Relaxed structures: In4NPAs2

Biaxial strain was applied to In4NPAs2 in the (001) plane. Positive strain is tensile. Indices refer to the conventional cell of the ordered crystal (Cm). The atoms and the rest of the lattice relaxed, so that the only stress is the imposed one.

In4NPAs2 (Cm), -1% biaxial strain in the (001) plane, relaxed in PBE:
{"group": "Cm", "cell": {"a": 13.535, "b": 4.086, "c": 7.232, "beta": 99.91}, "sites": [["As", "2a", 0.0045, 0, 0.0183], ["As", "2a", 0.2494, 0, 0.7509], ["In", "2a", 0.1899, 0.5, 0.523], ["In", "2a", 0.2019, 0, 0.1056], ["In", "2a", 0.4129, 0.5, 0.3124], ["In", "2a", 0.4468, 0, 0.8034], ["N", "2a", 0.2485, 0.5, 0.2532], ["P", "2a", 0.496, 0, 0.4832]]}

In4NPAs2 (Cm), +1% biaxial strain in the (001) plane, relaxed in PBE:
{"group": "Cm", "cell": {"a": 13.808, "b": 4.169, "c": 7.118, "beta": 101.2}, "sites": [["As", "2a", 0.2488, 0.5, 0.2512], ["As", "2a", 0.4949, 0.5, 0.9794], ["In", "2a", 0.0526, 0.5, 0.1938], ["In", "2a", 0.0885, 0, 0.686], ["In", "2a", 0.2984, 0.5, 0.896], ["In", "2a", 0.3113, 0, 0.4779], ["N", "2a", 0.2512, 0, 0.7476], ["P", "2a", 0.0044, 0.5, 0.5181]]}

In4NPAs2 (Cm), +2% biaxial strain in the (001) plane, relaxed in PBE:
{"group": "Cm", "cell": {"a": 13.946, "b": 4.21, "c": 7.061, "beta": 101.87}, "sites": [["As", "2a", 0.2481, 0.5, 0.2521], ["As", "2a", 0.4945, 0.5, 0.9782], ["In", "2a", 0.0525, 0.5, 0.1925], ["In", "2a", 0.0891, 0, 0.6853], ["In", "2a", 0.2985, 0.5, 0.8965], ["In", "2a", 0.3118, 0, 0.4784], ["N", "2a", 0.2511, 0, 0.7479], ["P", "2a", 0.0045, 0.5, 0.519]]}

In4NPAs2 (Cm), +2% biaxial strain in the (001) plane, other dimensions held, relaxed in PBE:
8
Lattice="-6.0665 -4.0304 -0.0002 -7.2834 0.0001 0.0001 1.2805 0.386 -7.0533" pbc="T T T"
As -12.029 -3.632 -6.918
In -9.516 -2.873 -6.318
N -2.389 -0.722 -5.263
In -0.302 -0.091 -4.837
P -6.071 -1.833 -3.657
In -3.543 -1.07 -3.367
As -9.671 -2.92 -1.775
In -7.133 -2.154 -1.369
